Relaxed structures: GaAs

In strained GaAs, one As atom in 16 was replaced by C, Ge or Te. All runs used one cell of 32 atoms, in which the atoms and the lattice normal to the strained plane relaxed.

C substituting for As in GaAs (Cmc21), under +1% of biaxial strain in the (10-10) plane, 1 in 16, relaxed in PBEsol:
32
Lattice="0 6.6408 -6.6999 0 6.6396 6.6986 8.056 -6.6402 0.0006" pbc="T T T"
As 2.014 4.141 -5.534
As 0.042 7.59 -4.524
Ga 4.033 3.243 -4.44
Ga 0.011 6.639 -2.266
Ga 4.017 6.639 -2.266
As 0.053 10.81 -2.272
Ga 3.999 0.005 -2.206
As 0.04 4.166 -2.159
As 3.988 4.166 -2.159
As 6.049 0.864 -1.156
Ga 6.013 -3.298 -1.148
As 2.014 0.951 -1.098
Ga 6.071 3.342 -1.149
As 2.014 7.416 -1.075
Ga 2.014 9.901 -1.102
Ga 2.014 3.464 -0.772
Ga 2.014 -0.047 1.126
Ga 6.009 -0.009 1.136
C 2.014 4.166 1.13
Ga 2.014 6.206 1.119
Ga 6.075 6.632 1.135
As 6.09 -2.487 1.17
As 5.994 4.154 1.169
Ga 0.327 3.474 2.046
Ga 3.701 3.474 2.046
As 3.986 0.949 2.176
As 0.051 7.4 2.168
As 3.977 7.4 2.168
Ga 8.051 3.243 2.259
As 3.975 4.169 4.427
Ga 0.029 6.645 4.493
As 6.035 0.864 5.543

Ge substituting for As in GaAs (Cmc21), under +1% of biaxial strain in the (10-10) plane, 1 in 16, relaxed in PBEsol:
32
Lattice="0 6.6399 -6.8436 0 6.6405 6.8442 8.056 -6.6402 -0.0003" pbc="T T T"
As 2.014 4.167 -5.69
As 8.046 0.837 -4.57
Ga 4.032 3.323 -4.567
Ga 4.033 -0.012 -2.29
As 0.011 4.16 -2.263
As 4.017 4.16 -2.263
As 8.041 4.16 -2.277
Ga 0.008 6.63 -2.271
Ga 4.02 6.63 -2.271
As 2.014 0.834 -1.17
As 6.042 0.843 -1.152
Ga 2.014 9.973 -1.158
Ga 6.048 -3.324 -1.137
Ga 2.014 3.303 -1.105
Ga 6.036 3.317 -1.136
As 2.014 7.507 -1.146
Ga 2.014 -0.002 1.143
Ga 2.014 6.595 1.142
As 6.049 -2.48 1.166
Ga 6.05 -0.012 1.151
Ge 2.014 4.173 1.161
As 6.035 4.16 1.167
Ga 6.034 6.628 1.151
As 4.038 0.837 2.274
Ga 0.034 3.31 2.253
Ga 3.994 3.31 2.253
Ga 8.052 3.324 2.277
As 0.009 7.504 2.261
As 4.019 7.504 2.261
Ga 8.051 -0.012 4.554
As 4.043 4.16 4.567
As 6.042 0.843 5.692

Te substituting for As in GaAs (Cmc21), under +1% of biaxial strain in the (10-10) plane, 1 in 16, relaxed in PBEsol:
32
Lattice="0 6.638 -6.9422 0 6.6424 6.9463 8.056 -6.6402 -0.0021" pbc="T T T"
As 2.014 4.166 -5.79
As 8.041 0.795 -4.624
Ga 4.029 3.344 -4.645
As 8.027 -2.478 -2.332
Ga 4.039 -0.006 -2.319
Ga 8.045 -0.006 -2.299
As 4.057 4.162 -2.33
As 8.038 4.162 -2.272
Ga 4.039 6.634 -2.297
Ga 2.014 3.242 -1.361
As 2.014 0.796 -1.176
As 6.037 0.828 -1.159
As 2.014 7.497 -1.196
Ga 2.014 9.968 -1.16
Ga 6.053 -3.345 -1.149
Ga 6.031 3.296 -1.147
As 6.027 -2.473 1.144
As 6.057 4.167 1.146
Ga 2.014 0.011 1.16
Ga 6.052 -0.001 1.151
Te 2.014 4.165 1.166
Ga 6.032 6.639 1.153
Ga 2.014 6.87 1.161
As 4.043 0.797 2.32
As 8.026 0.87 2.326
As 4.058 7.51 2.328
Ga -0.001 9.987 2.302
Ga 7.882 -3.399 2.42
Ga 4.202 3.241 2.422
Ga 8.045 -0.004 4.626
As 4.046 4.164 4.672
As 6.047 0.83 5.785
